Hg3S2Se (Immm)

Hg3S2Se was built from Cd3S2Se (Immm; itself made from CdS by substitution) by replacing Cd by Hg.

Structure relaxed by PBEsol in our DFT code. Relaxed separately: the hybrid HSE06 (our DFT code), the machine-learned potential MACE-MPA-0 and r2SCAN (our DFT code).

Computing times, on virtual CPUs of a shared AMD EPYC server
Method | k-points | One run
PBEsol (our DFT code) | 9×9×9 | 55 s on 1 CPU
r2SCAN (our DFT code) | 9×9×9 | 50 s on 1 CPU
HSE06 (our DFT code) | 7×7×7 | 1.8 min on 6 CPUs
MACE-MPA-0 | n/a | under 1 s on 1 CPU
One run is the wall time to compute the 6-atom cell from scratch, at fixed geometry with those k-points, plus any analysis of its bands, orbitals and charges, which differs between methods.

A machine-learned potential finds that this structure, once disturbed, distorts and gains at least 99 meV per atom. PBEsol: This metal's phonons change too much with the k-mesh or smearing to give. The formation energy's elemental references include the S8 molecule. HSE06 tends to make a metal's bands too wide and its moments too large, so a GGA is often nearer to measurement. The density of states is a broadened average over interpolated bands, and can be 20% or more from the value at the Fermi level itself.

Property | PBEsol | HSE06 | MACE-MPA-0 | r2SCAN
Formation energy (eV/atom) | −0.088 | −0.042 | 0.000 | −0.089
Volume per atom (Å³) | 21.11 | 21.83 | 22.81 | 21.90
Bulk modulus (GPa) | 78 | n/a | 62 | 73
Density of states at E_F (states/eV per atom) | 0.45 | 0.24 | n/a | 0.43
Shear modulus (GPa) | 22 | n/a | 19 | 17
Debye temperature from elasticity (K) | 184 | n/a | 170 | 163

It has no band gap in PBEsol, and the states at the Fermi level are mainly S p and Se p. It has none in HSE06 either. Local-orbital LDA in the program SIESTA disagrees on the formation energy, giving −0.442 eV/atom.

At 0 K, HSE06 finds a vibration that is very soft or unstable.

Orthorhombic, Immm (No. 71), with a = 3.884 Å, b = 5.579 Å, c = 11.695 Å
S 4j (1/2, 0, 0.1673)
Se 2d (0, 1/2, 0)
Hg 2a (0, 0, 0), 4i (0, 0, 0.3259)